Relaxed structures: Ga2S2Te

In Ga2S2Te, one S atom in 16 was replaced by Ge, I or Bi. All runs used one cell of 40 atoms, in which the atoms and the lattice relaxed.

Ge substituting for S in Ga2S2Te (I41md), 1 in 16, relaxed in r2SCAN:
40
Lattice="-7.2859 -7.0665 -0.0646 -7.2859 7.0665 0.0646 0 6.9736 -10.3475" pbc="T T T"
Ga -7.163 1.539 -10.36
Ga -7.35 5.46 -10.281
Ga -7.409 8.605 -10.296
Ga -7.222 12.527 -10.216
Te -10.929 3.368 -9.407
Te -3.643 3.617 -9.313
S -7.206 1.776 -8.078
S -7.349 5.163 -8.014
S -7.366 8.842 -8.013
S -7.223 12.229 -7.95
Ga -8.901 3.395 -7.81
Ga -5.676 3.528 -7.727
Ga -5.67 10.461 -7.746
Ga -8.895 10.595 -7.663
Te -10.929 7.007 -7.066
Te -3.643 6.97 -6.734
S -12.652 3.45 -5.552
S -9.206 3.45 -5.552
Ga -3.643 1.789 -5.373
S -5.353 3.423 -5.445
S -1.932 3.423 -5.445
Ga -10.929 5.085 -5.354
Ga -10.929 1.914 -5.215
Ga -3.643 5 -5.101
Te -7.404 0.054 -4.179
Te -7.168 7.12 -4.115
S -3.643 1.15 -3.142
Ge -10.929 5.55 -2.981
S -10.929 1.733 -2.903
S -3.643 5.339 -2.81
Ga -12.491 0.005 -2.572
Ga -9.367 0.005 -2.572
Ga -5.557 -0.23 -2.454
Ga -9.015 6.836 -2.389
Te -7.287 -3.449 -1.613
Te -7.285 3.617 -1.548
S -12.765 0.031 -0.284
S -9.093 0.031 -0.284
S -5.663 0.099 -0.205
S -1.623 0.099 -0.205

Ge substituting for S in Ga2S2Te (I41md), 1 in 16, relaxed in PBEsol:
40
Lattice="-7.2207 -6.9767 -0.0757 -7.2207 6.9767 0.0757 0 6.8676 -10.2161" pbc="T T T"
Ga -7.092 1.525 -10.247
Ga -7.349 8.501 -10.171
Ga -7.28 5.384 -10.143
Ga -7.161 12.361 -10.067
Te -10.831 3.313 -9.334
Te -3.61 3.583 -9.224
S -7.135 1.717 -7.964
S -7.289 5.114 -7.879
S -7.307 8.694 -7.888
S -7.152 12.091 -7.803
Ga -8.825 3.334 -7.717
Ga -5.623 3.479 -7.619
Ga -5.616 10.311 -7.641
Ga -8.818 10.455 -7.544
Te -10.831 6.899 -7.044
Te -3.61 6.861 -6.694
S -12.563 3.389 -5.461
S -9.099 3.389 -5.461
Ga -3.61 1.731 -5.324
S -5.327 3.353 -5.339
S -1.894 3.353 -5.339
Ga -10.831 5.016 -5.289
Ga -10.831 1.869 -5.157
Ga -3.61 4.923 -5.025
Te -7.348 0.055 -4.182
Te -7.093 7.031 -4.106
S -3.61 1.088 -3.1
Ge -10.831 5.394 -2.899
S -10.831 1.744 -2.846
S -3.61 5.246 -2.737
Ga -12.384 0.008 -2.538
Ga -9.278 0.008 -2.538
Ga -5.528 -0.265 -2.434
Ga -8.913 6.712 -2.358
Te -7.226 -3.377 -1.649
Te -7.215 3.599 -1.574
S -12.623 0.041 -0.254
S -9.039 0.041 -0.254
S -5.589 0.118 -0.191
S -1.631 0.118 -0.191

Ge substituting for S in Ga2S2Te (I41md), 1 in 16, relaxed in r2SCAN+D3(BJ):
40
Lattice="-7.221 -7.0012 -0.0654 -7.221 7.0012 0.0654 0 6.9069 -10.2294" pbc="T T T"
Ga -7.102 1.526 -10.245
Ga -7.277 5.405 -10.166
Ga -7.34 8.527 -10.179
Ga -7.165 12.406 -10.101
Te -10.831 3.339 -9.335
Te -3.61 3.574 -9.238
S -7.143 1.741 -7.97
S -7.281 5.13 -7.906
S -7.299 8.742 -7.905
S -7.161 12.131 -7.841
Ga -8.825 3.363 -7.722
Ga -5.617 10.364 -7.657
Ga -5.624 3.493 -7.635
Ga -8.818 10.494 -7.57
Te -10.831 6.94 -7.007
Te -3.61 6.905 -6.692
S -12.557 3.417 -5.471
S -9.106 3.417 -5.471
S -5.322 3.388 -5.359
S -1.899 3.388 -5.359
Ga -3.61 1.767 -5.303
Ga -10.831 5.042 -5.278
Ga -10.831 1.895 -5.157
Ga -3.61 4.956 -5.041
Te -7.339 0.049 -4.178
Te -7.103 7.05 -4.112
S -3.61 1.159 -3.074
S -10.831 1.741 -2.853
Ge -10.831 5.448 -2.905
S -3.61 5.277 -2.76
Ga -12.386 0.009 -2.546
Ga -9.277 0.009 -2.546
Ga -5.508 -0.223 -2.44
Ga -8.934 6.778 -2.375
Te -7.227 -3.418 -1.633
Te -7.215 3.583 -1.567
S -12.639 0.03 -0.267
S -9.024 0.03 -0.267
S -5.591 0.101 -0.196
S -1.63 0.101 -0.196

I substituting for S in Ga2S2Te (I41md), 1 in 16, relaxed in r2SCAN:
40
Lattice="-7.1655 -7.1777 -0.0513 -7.1655 7.1777 0.0513 0 7.1045 -10.3397" pbc="T T T"
Ga -7.06 1.555 -10.343
Ga -7.18 5.544 -10.318
Ga -7.271 8.733 -10.292
Ga -7.151 12.721 -10.267
Te -10.748 3.479 -9.425
Te -3.583 3.557 -9.335
S -7.118 1.808 -8.067
S -7.194 5.231 -8.05
S -7.213 8.986 -8.016
S -7.137 12.409 -7.999
Ga -8.762 3.481 -7.799
Ga -5.583 3.542 -7.725
Ga -8.748 10.72 -7.674
Ga -5.569 10.658 -7.748
Te -10.748 7.358 -7.061
Te -3.583 7.11 -6.774
S -12.473 3.496 -5.541
S -9.023 3.496 -5.541
S -5.302 3.561 -5.442
S -1.863 3.561 -5.442
Ga -10.748 1.972 -5.258
Ga -3.583 1.953 -5.308
Ga -10.748 5.265 -5.327
Ga -3.583 5.134 -5.154
Te -7.146 -0.054 -4.2
Te -7.185 7.123 -4.149
S -10.748 1.62 -2.962
S -3.583 1.593 -2.982
S -3.583 5.391 -2.855
Ga -12.328 -0.07 -2.615
Ga -9.168 -0.07 -2.615
Ga -5.277 0.091 -2.488
Ga -1.889 0.091 -2.488
I -10.748 5.116 -2.376
Te -7.158 -3.55 -1.609
Te -7.173 3.627 -1.558
S -12.58 -0.014 -0.323
S -8.917 -0.014 -0.323
S -5.507 0.094 -0.22
S -1.658 0.094 -0.22

I substituting for S in Ga2S2Te (I41md), 1 in 16, relaxed in PBEsol:
40
Lattice="-7.0988 -7.0929 -0.0509 -7.0988 7.0929 0.0509 0 7.0197 -10.1463" pbc="T T T"
Ga -7.01 1.52 -10.149
Ga -7.109 5.46 -10.139
Ga -7.188 8.613 -10.098
Ga -7.088 12.553 -10.088
Te -10.648 3.453 -9.312
Te -3.549 3.519 -9.225
S -7.054 1.746 -7.87
S -7.128 5.197 -7.867
S -7.144 8.839 -7.819
S -7.069 12.29 -7.816
Ga -8.674 3.431 -7.669
Ga -5.528 3.502 -7.589
Ga -5.524 10.524 -7.618
Ga -8.669 10.595 -7.538
Te -10.648 7.186 -6.851
Te -3.549 7.031 -6.712
S -12.374 3.458 -5.391
S -8.922 3.458 -5.391
S -5.279 3.514 -5.305
S -1.819 3.514 -5.305
Ga -10.648 5.093 -5.276
Ga -10.648 1.909 -5.125
Ga -3.549 1.944 -5.143
Ga -3.549 5.08 -5.051
Te -7.112 -0.01 -4.207
Te -7.086 7.083 -4.156
S -10.648 1.651 -2.84
S -3.549 1.698 -2.838
S -3.549 5.3 -2.761
Ga -12.216 -0.067 -2.559
Ga -9.081 -0.067 -2.559
Ga -5.253 0.161 -2.472
Ga -1.845 0.161 -2.472
I -10.648 5.077 -2.497
Te -7.09 -3.524 -1.646
Te -7.108 3.569 -1.595
S -12.439 -0.025 -0.271
S -8.857 -0.025 -0.271
S -5.415 0.061 -0.198
S -1.684 0.061 -0.198

I substituting for S in Ga2S2Te (I41md), 1 in 16, relaxed in r2SCAN+D3(BJ):
40
Lattice="-7.1003 -7.1131 -0.0352 -7.1003 7.1131 0.0352 0 7.063 -10.2383" pbc="T T T"
Ga -7.004 1.564 -10.228
Ga -7.108 5.512 -10.214
Ga -7.196 8.677 -10.193
Ga -7.092 12.625 -10.179
Te -10.65 3.478 -9.357
Te -3.55 3.528 -9.265
S -7.066 1.797 -7.96
S -7.122 5.224 -7.951
S -7.135 8.91 -7.925
S -7.079 12.337 -7.916
Ga -8.687 3.482 -7.712
Ga -5.513 10.595 -7.677
Ga -5.533 3.525 -7.642
Ga -8.668 10.638 -7.607
Te -10.65 7.302 -7.041
Te -3.55 7.061 -6.74
S -12.37 3.496 -5.458
S -8.93 3.496 -5.458
S -5.272 3.54 -5.368
S -1.828 3.54 -5.368
Ga -3.55 1.942 -5.255
Ga -10.65 5.255 -5.271
Ga -10.65 1.973 -5.195
Ga -3.55 5.101 -5.104
Te -7.083 -0.053 -4.196
Te -7.117 7.06 -4.161
S -10.65 1.62 -2.911
S -3.55 1.603 -2.942
S -3.55 5.326 -2.814
Ga -12.222 -0.072 -2.586
Ga -9.079 -0.072 -2.586
Ga -5.229 0.089 -2.474
Ga -1.871 0.089 -2.474
I -10.65 5.05 -2.364
Te -7.101 -3.525 -1.616
Te -7.1 3.588 -1.581
S -12.454 -0.014 -0.303
S -8.847 -0.014 -0.303
S -5.433 0.09 -0.21
S -1.667 0.09 -0.21

Bi substituting for S in Ga2S2Te (I41md), 1 in 16, spin-polarized, relaxed in r2SCAN:
40
Lattice="-7.1342 -7.1884 -0.0938 -7.1342 7.1884 0.0938 0 7.0545 -10.3167" pbc="T T T"
Ga -7.093 5.579 -10.306
Ga -7.175 12.767 -10.212
Te -10.701 3.468 -9.478
Te -3.567 3.526 -9.293
S -7.076 1.796 -8.114
S -7.172 5.224 -8.044
S -7.193 8.985 -8.02
S -7.096 12.412 -7.95
Ga -8.728 3.463 -7.843
Ga -5.571 3.541 -7.707
Ga -5.54 10.651 -7.75
Ga -8.697 10.73 -7.613
Te -3.567 7.031 -6.787
Te -10.701 7.086 -6.692
S -12.412 3.426 -5.584
S -8.99 3.426 -5.584
S -5.284 3.506 -5.433
S -1.85 3.506 -5.433
Ga -10.701 1.866 -5.319
Ga -3.567 1.898 -5.19
Ga -10.701 5.05 -5.071
Ga -3.567 5.083 -5.127
Te -7.083 -0.045 -4.194
Te -7.186 7.144 -4.1
S -10.701 1.562 -3.023
S -3.567 1.744 -2.896
S -3.567 5.368 -2.83
Ga -12.297 -0.109 -2.639
Ga -9.105 -0.109 -2.639
Ga -5.095 0.002 -2.52
Ga -2.039 0.002 -2.52
Bi -10.701 4.858 -2.376
Te -6.978 -3.46 -1.656
Te -7.29 3.728 -1.563
S -12.519 0.008 -0.339
S -8.883 0.008 -0.339
S -5.475 0.19 -0.237
S -1.659 0.19 -0.237
Ga -7.008 -5.512 -0.081
Ga -7.26 1.676 0.013

Bi substituting for S in Ga2S2Te (I41md), 1 in 16, spin-polarized, relaxed in PBEsol:
40
Lattice="-7.0625 -7.1127 -0.1005 -7.0625 7.1127 0.1005 0 6.9688 -10.1887" pbc="T T T"
Ga -7.005 5.529 -10.173
Ga -7.12 12.642 -10.072
Te -10.594 3.411 -9.414
Te -3.531 3.503 -9.209
S -6.999 1.752 -8.004
S -7.107 5.193 -7.914
S -7.126 8.864 -7.904
Ga -8.646 3.419 -7.754
S -7.018 12.305 -7.814
Ga -5.479 10.532 -7.653
Ga -5.516 3.507 -7.601
Ga -8.609 10.619 -7.5
Te -3.531 6.935 -6.751
Te -10.594 6.99 -6.637
S -12.31 3.377 -5.493
S -8.877 3.377 -5.493
Ga -10.594 1.825 -5.265
S -5.257 3.453 -5.331
S -1.806 3.453 -5.331
Ga -3.531 1.859 -5.129
Ga -3.531 5.018 -5.056
Ga -10.594 4.988 -4.977
Te -7.011 -0.062 -4.199
Te -7.114 7.05 -4.098
S -10.594 1.549 -2.973
S -3.531 1.726 -2.843
S -3.531 5.268 -2.761
Ga -12.183 -0.13 -2.614
Ga -9.004 -0.13 -2.614
Ga -5.045 -0.031 -2.502
Ga -2.017 -0.031 -2.502
Bi -10.594 4.746 -2.282
Te -6.858 -3.387 -1.692
Te -7.267 3.726 -1.592
S -12.367 0.008 -0.316
S -8.82 0.008 -0.316
S -5.398 0.224 -0.221
S -1.665 0.224 -0.221
Ga -6.919 -5.43 -0.101
Ga -7.206 1.683 -0.001

Bi substituting for S in Ga2S2Te (I41md), 1 in 16, spin-polarized, relaxed in r2SCAN+D3(BJ):
40
Lattice="-7.0684 -7.1334 -0.0889 -7.0684 7.1334 0.0889 0 7.0062 -10.2125" pbc="T T T"
Ga -7.024 5.539 -10.2
Ga -7.113 12.672 -10.111
Te -10.603 3.454 -9.417
Te -3.534 3.484 -9.214
S -7.015 1.771 -8.014
S -7.106 5.204 -7.944
S -7.122 8.904 -7.925
S -7.031 12.337 -7.855
Ga -8.652 3.443 -7.766
Ga -5.485 10.576 -7.677
Ga -5.522 3.516 -7.62
Ga -8.614 10.649 -7.531
Te -10.603 7.039 -6.66
Te -3.534 6.979 -6.749
S -12.312 3.406 -5.513
S -8.893 3.406 -5.513
S -5.253 3.482 -5.355
S -1.815 3.482 -5.355
Ga -10.603 1.853 -5.264
Ga -3.534 1.887 -5.136
Ga -3.534 5.049 -5.073
Ga -10.603 5.024 -5.023
Te -7.015 -0.04 -4.187
Te -7.121 7.094 -4.099
S -10.603 1.558 -2.979
S -3.534 1.757 -2.849
S -3.534 5.311 -2.785
Ga -12.191 -0.112 -2.613
Ga -9.014 -0.112 -2.613
Ga -5.045 0.008 -2.502
Ga -2.023 0.008 -2.502
Bi -10.603 4.811 -2.342
Te -6.928 -3.435 -1.667
Te -7.209 3.698 -1.578
S -12.391 0.008 -0.321
S -8.815 0.008 -0.321
S -5.405 0.188 -0.223
S -1.664 0.188 -0.223
Ga -6.946 -5.469 -0.078
Ga -7.19 1.664 0.01
